Relaxed structures: ScCuO2

In ScCuO2, one O atom in 16 was replaced by P, S or Se. All runs used one cell of 32 atoms, in which the atoms and the lattice relaxed.

ScCuO2 (P63/mmc), relaxed in HISS (our DFT code):
{"group": "P6_3/mmc", "cell": {"a": 3.217, "c": 11.346}, "sites": [["Cu", "2c", "1/3", "2/3", 0.25], ["O", "4f", "1/3", "2/3", 0.089], ["Sc", "2a", 0, 0, 0]]}

P substituting for O in ScCuO2 (P63/mmc), 1 in 16, spin-polarized, relaxed in r2SCAN (our DFT code):
{"group": "P3m1", "cell": {"a": 6.485, "c": 11.593}, "sites": [["Cu", "1a", 0, 0, 0.2925], ["Cu", "1c", "2/3", "1/3", 0.745], ["Cu", "3d", 0.1783, 0.3565, 0.7475], ["Cu", "3d", 0.511, 0.0221, 0.2455], ["O", "1a", 0, 0, 0.4433], ["O", "1c", "2/3", "1/3", 0.5907], ["O", "1c", "2/3", "1/3", 0.8995], ["O", "3d", 0.1694, 0.3389, 0.9053], ["O", "3d", 0.1747, 0.3494, 0.5897], ["O", "3d", 0.5041, 0.0082, 0.0832], ["O", "3d", 0.5043, 0.0086, 0.4078], ["P", "1a", 0, 0, 0.1226], ["Sc", "1b", "1/3", "2/3", 0.0097], ["Sc", "1b", "1/3", "2/3", 0.4885], ["Sc", "3d", 0.3374, 0.1687, 0.5075], ["Sc", "3d", 0.3433, 0.1717, 0.9829]]}

P substituting for O in ScCuO2 (P63/mmc), 1 in 16, spin-polarized, relaxed in PBEsol (our DFT code):
{"group": "P3m1", "cell": {"a": 6.449, "c": 11.53}, "sites": [["Cu", "1a", 0, 0, 0.2923], ["Cu", "1c", "2/3", "1/3", 0.7449], ["Cu", "3d", 0.1805, 0.361, 0.7475], ["Cu", "3d", 0.5132, 0.0265, 0.2458], ["O", "1a", 0, 0, 0.4437], ["O", "1c", "2/3", "1/3", 0.5908], ["O", "1c", "2/3", "1/3", 0.8992], ["O", "3d", 0.1704, 0.3408, 0.9055], ["O", "3d", 0.1753, 0.3505, 0.5895], ["O", "3d", 0.5049, 0.0097, 0.0839], ["O", "3d", 0.5049, 0.0098, 0.4078], ["P", "1a", 0, 0, 0.1212], ["Sc", "1b", "1/3", "2/3", 0.0128], ["Sc", "1b", "1/3", "2/3", 0.4867], ["Sc", "3d", 0.3374, 0.1687, 0.5079], ["Sc", "3d", 0.343, 0.1715, 0.9815]]}

P substituting for O in ScCuO2 (P63/mmc), 1 in 16, spin-polarized, relaxed in HSE06 (VASP):
{"group": "P3m1", "cell": {"a": 6.509, "c": 11.661}, "sites": [["Cu", "1a", 0, 0, 0.2926], ["Cu", "1c", "2/3", "1/3", 0.7446], ["Cu", "3d", 0.1734, 0.3468, 0.7476], ["Cu", "3d", 0.5062, 0.0124, 0.2455], ["O", "1a", 0, 0, 0.4434], ["O", "1c", "2/3", "1/3", 0.5897], ["O", "1c", "2/3", "1/3", 0.9], ["O", "3d", 0.1678, 0.3355, 0.906], ["O", "3d", 0.1735, 0.347, 0.5896], ["O", "3d", 0.5031, 0.0061, 0.0818], ["O", "3d", 0.5032, 0.0064, 0.4089], ["P", "1a", 0, 0, 0.123], ["Sc", "1b", "1/3", "2/3", 0.0067], ["Sc", "1b", "1/3", "2/3", 0.4916], ["Sc", "3d", 0.3375, 0.1687, 0.5066], ["Sc", "3d", 0.3444, 0.1722, 0.9835]]}

S substituting for O in ScCuO2 (P63/mmc), 1 in 16, relaxed in r2SCAN (our DFT code):
32
Lattice="6.4939 0.0014 -0.0062 -3.2479 5.6131 -0.1633 -0.013 -0.3402 11.3619" pbc="T T T"
Sc -0.006 0.186 0.018
Sc 3.24 0.201 0.045
O -1.643 4.889 0.849
O 1.629 4.887 0.844
O 3.242 2.112 0.903
S -0.001 2.31 1.534
Cu 3.236 1.855 2.739
Cu 1.633 4.543 2.666
Cu -1.677 4.556 2.673
Cu -0.041 0.811 3.014
O -1.658 4.342 4.504
O 1.603 4.341 4.499
O 3.221 1.567 4.56
O -0.029 1.507 4.764
Sc -0.026 5.314 5.458
Sc 1.592 2.497 5.587
Sc 4.849 2.499 5.587
Sc 3.22 5.307 5.583
O 3.221 3.447 6.572
O -0.025 3.502 6.565
O 1.643 0.649 6.678
O 4.801 0.649 6.676
Cu -0.022 3.545 8.386
Cu 3.224 3.533 8.372
Cu 1.622 0.7 8.498
Cu 4.826 0.7 8.496
O -0.021 3.567 10.212
O 3.227 3.62 10.181
O 1.582 0.759 10.325
O 4.871 0.762 10.323
Sc 1.656 2.689 11.148
Sc -1.694 2.689 11.156

S substituting for O in ScCuO2 (P63/mmc), 1 in 16, relaxed in PBEsol (our DFT code):
32
Lattice="6.4583 0.0014 -0.0899 -3.2279 5.5839 -0.1359 -0.1596 -0.3706 11.2631" pbc="T T T"
Sc 0.076 0.204 0.042
Sc 3.3 0.217 0.003
O 1.704 4.865 0.796
O 3.321 2.118 0.853
O -1.54 4.894 0.87
S 0.163 2.328 1.561
Cu 1.519 4.39 2.581
Cu 3.247 1.828 2.67
Cu -1.757 4.587 2.672
Cu -0.424 0.826 2.934
O 1.448 4.271 4.42
O 3.07 1.524 4.468
O -1.794 4.293 4.476
O -0.183 1.473 4.691
Sc -0.153 5.257 5.392
Sc 3.071 5.25 5.448
Sc 1.45 2.449 5.497
Sc 4.693 2.459 5.478
O 3.079 3.406 6.46
O -0.136 3.454 6.496
O 1.511 0.621 6.584
O 4.66 0.617 6.557
Cu -0.123 3.489 8.305
Cu 3.115 3.495 8.25
Cu 1.502 0.676 8.393
Cu 4.723 0.686 8.368
O -0.105 3.529 10.12
O 3.148 3.587 10.051
O 1.492 0.726 10.21
O 4.778 0.747 10.187
Sc 1.585 2.653 10.988
Sc -1.74 2.663 11.112

S substituting for O in ScCuO2 (P63/mmc), 1 in 16, relaxed in HSE06 (our DFT code):
32
Lattice="6.5035 0.0015 -0.0044 -3.2526 5.622 -0.1522 -0.0098 -0.3151 11.4057" pbc="T T T"
Sc -0.008 0.167 -0.003
Sc 3.244 0.186 0.037
O -1.65 4.885 0.849
O 1.633 4.884 0.846
O 3.245 2.095 0.899
S -0.003 2.284 1.506
Cu -1.645 4.564 2.692
Cu 1.604 4.552 2.687
Cu 3.24 1.855 2.755
Cu -0.049 0.851 3.055
O -1.655 4.382 4.54
O 1.608 4.381 4.536
O 3.23 1.597 4.596
O -0.024 1.536 4.811
Sc -0.023 5.349 5.504
Sc 1.599 2.528 5.617
Sc 4.859 2.53 5.618
Sc 3.229 5.341 5.622
O -0.021 3.53 6.596
O 3.229 3.478 6.6
O 1.647 0.674 6.703
O 4.814 0.673 6.702
Cu -0.019 3.562 8.428
Cu 3.229 3.554 8.41
Cu 1.623 0.725 8.532
Cu 4.841 0.725 8.531
O 3.233 3.633 10.231
O -0.019 3.582 10.266
O 1.587 0.781 10.369
O 4.88 0.782 10.369
Sc -1.699 2.709 11.212
Sc 1.664 2.708 11.207

S substituting for O in ScCuO2 (P63/mmc), 1 in 16, relaxed in HISS (our DFT code):
32
Lattice="6.4905 0.0015 -0.0091 -3.246 5.6109 -0.1486 -0.0181 -0.3122 11.394" pbc="T T T"
Sc 3.243 0.183 0.029
O 1.638 4.873 0.845
O 3.245 2.09 0.897
O -1.644 4.875 0.85
S 0.007 2.266 1.492
Cu 1.59 4.539 2.682
Cu -1.641 4.563 2.692
Cu 3.232 1.855 2.75
Cu -0.081 0.875 3.061
O -1.662 4.378 4.538
O 1.599 4.376 4.53
O 3.216 1.595 4.589
O -0.033 1.529 4.813
Sc -0.03 5.34 5.5
Sc 1.589 2.525 5.609
Sc 4.842 2.528 5.611
Sc 3.216 5.328 5.621
O -0.027 3.523 6.593
O 3.215 3.471 6.593
O 1.637 0.674 6.697
O 4.798 0.673 6.695
Cu 3.214 3.543 8.399
Cu -0.022 3.556 8.421
Cu 1.618 0.727 8.522
Cu 4.823 0.725 8.519
O 3.224 3.624 10.215
O -0.022 3.576 10.256
O 1.583 0.781 10.354
O 4.864 0.783 10.352
Sc -1.699 2.706 11.21
Sc 1.66 2.706 11.2
Sc -0.02 -0.149 11.379

Se substituting for O in ScCuO2 (P63/mmc), 1 in 16, relaxed in r2SCAN (our DFT code):
32
Lattice="6.5026 -0.0018 0.187 -3.2529 5.6305 -0.187 0.332 -0.1917 11.344" pbc="T T T"
Sc 3.054 0.108 0.119
O -1.854 4.783 0.798
O 3.054 2.019 0.985
O 1.416 4.806 0.954
Se -0.443 2.126 1.721
Cu -1.537 4.531 2.629
Cu 3.431 1.87 2.816
Cu 1.715 4.633 2.78
Cu 1.128 1.22 3.069
O -1.332 4.49 4.475
O 1.937 4.505 4.6
O 3.568 1.713 4.662
O 0.337 1.676 4.765
Sc -1.325 2.636 5.538
Sc -2.972 5.462 5.497
Sc 0.277 5.463 5.505
Sc 1.906 2.648 5.684
O 0.243 3.641 6.596
O 1.921 0.762 6.725
O 3.521 3.59 6.685
O 5.091 0.773 6.783
Cu 0.228 3.646 8.412
Cu 1.828 0.815 8.546
Cu 3.429 3.644 8.48
Cu 5.079 0.784 8.599
O 0.191 3.641 10.237
O 3.364 3.681 10.291
O 5.065 0.819 10.424
O 1.746 0.863 10.381
Sc 4.958 2.761 11.188
Sc 1.794 2.757 11.318
Sc 6.632 -0.128 11.505

Se substituting for O in ScCuO2 (P63/mmc), 1 in 16, relaxed in PBEsol (our DFT code):
32
Lattice="6.472 -0.0033 0.1967 -3.2388 5.6033 -0.1967 0.3499 -0.202 11.2603" pbc="T T T"
Sc 1.446 2.935 -0.005
Sc 3.031 0.111 0.13
Sc 6.265 0.069 0.192
O -1.852 4.753 0.783
O 3.042 2.016 0.98
O 1.392 4.791 0.957
Se -0.478 2.137 1.727
Cu -1.512 4.49 2.598
Cu 3.439 1.853 2.795
Cu 1.709 4.608 2.761
Cu 1.124 1.213 3.014
O -1.308 4.457 4.436
O 3.57 1.693 4.632
O 1.946 4.471 4.563
O 0.349 1.66 4.713
Sc -2.941 5.428 5.437
Sc -1.303 2.614 5.497
Sc 0.29 5.427 5.456
Sc 1.913 2.621 5.634
O 0.258 3.612 6.541
O 3.517 3.564 6.636
O 1.924 0.751 6.678
O 5.084 0.759 6.737
Cu 0.254 3.609 8.347
Cu 3.409 3.626 8.421
Cu 1.815 0.813 8.489
Cu 5.085 0.764 8.544
O 0.214 3.616 10.161
O 3.348 3.661 10.223
O 1.746 0.854 10.316
O 5.059 0.796 10.358
Sc 4.95 2.737 11.076

Se substituting for O in ScCuO2 (P63/mmc), 1 in 16, relaxed in HSE06 (our DFT code):
32
Lattice="6.51 -0.0001 0.1632 -3.2551 5.6378 -0.1632 0.2895 -0.1672 11.3887" pbc="T T T"
Sc 3.071 0.1 0.098
O -1.837 4.788 0.809
O 1.439 4.802 0.936
O 3.068 2.008 0.972
Se -0.396 2.102 1.714
Cu -1.536 4.506 2.654
Cu 3.462 1.888 2.817
Cu 1.69 4.657 2.79
Cu 1.14 1.215 3.125
O -1.377 4.529 4.515
O 1.891 4.541 4.631
O 3.522 1.739 4.679
O 0.295 1.703 4.807
Sc -3.02 5.494 5.548
Sc -1.368 2.663 5.567
Sc 0.238 5.495 5.55
Sc 1.865 2.679 5.711
O 0.205 3.666 6.627
O 1.884 0.786 6.742
O 3.489 3.618 6.699
O 5.06 0.8 6.79
Cu 0.177 3.666 8.454
Cu 3.42 3.658 8.505
Cu 1.801 0.834 8.573
Cu 5.046 0.824 8.617
O 0.15 3.658 10.291
O 3.351 3.698 10.328
O 1.718 0.882 10.417
O 5.04 0.852 10.454
Sc 1.773 2.78 11.344
Sc 4.933 2.784 11.256
Sc 6.612 -0.115 11.507

Se substituting for O in ScCuO2 (P63/mmc), 1 in 16, relaxed in HISS (our DFT code):
32
Lattice="6.4966 0.0008 0.1588 -3.2476 5.6266 -0.1588 0.2816 -0.1626 11.3734" pbc="T T T"
Sc 3.07 0.098 0.087
O -1.829 4.777 0.812
O 1.441 4.79 0.931
O 3.065 2.002 0.971
Se -0.376 2.087 1.704
Cu -1.536 4.491 2.653
Cu 3.459 1.891 2.812
Cu 1.681 4.652 2.785
Cu 1.136 1.214 3.134
O -1.384 4.53 4.51
O 1.878 4.537 4.626
O 3.501 1.74 4.669
O 0.29 1.703 4.805
Sc -3.022 5.486 5.548
Sc 0.229 5.49 5.548
Sc -1.373 2.663 5.556
Sc 1.855 2.68 5.707
O 0.196 3.663 6.62
O 1.873 0.789 6.735
O 3.476 3.615 6.689
O 5.043 0.805 6.779
Cu 0.172 3.663 8.444
Cu 3.408 3.654 8.492
Cu 1.794 0.835 8.56
Cu 5.03 0.826 8.603
O 0.143 3.653 10.277
O 3.344 3.691 10.311
O 1.712 0.882 10.399
O 5.024 0.857 10.436
Sc 1.766 2.779 11.324
Sc 4.917 2.783 11.26
Sc 6.593 -0.112 11.482
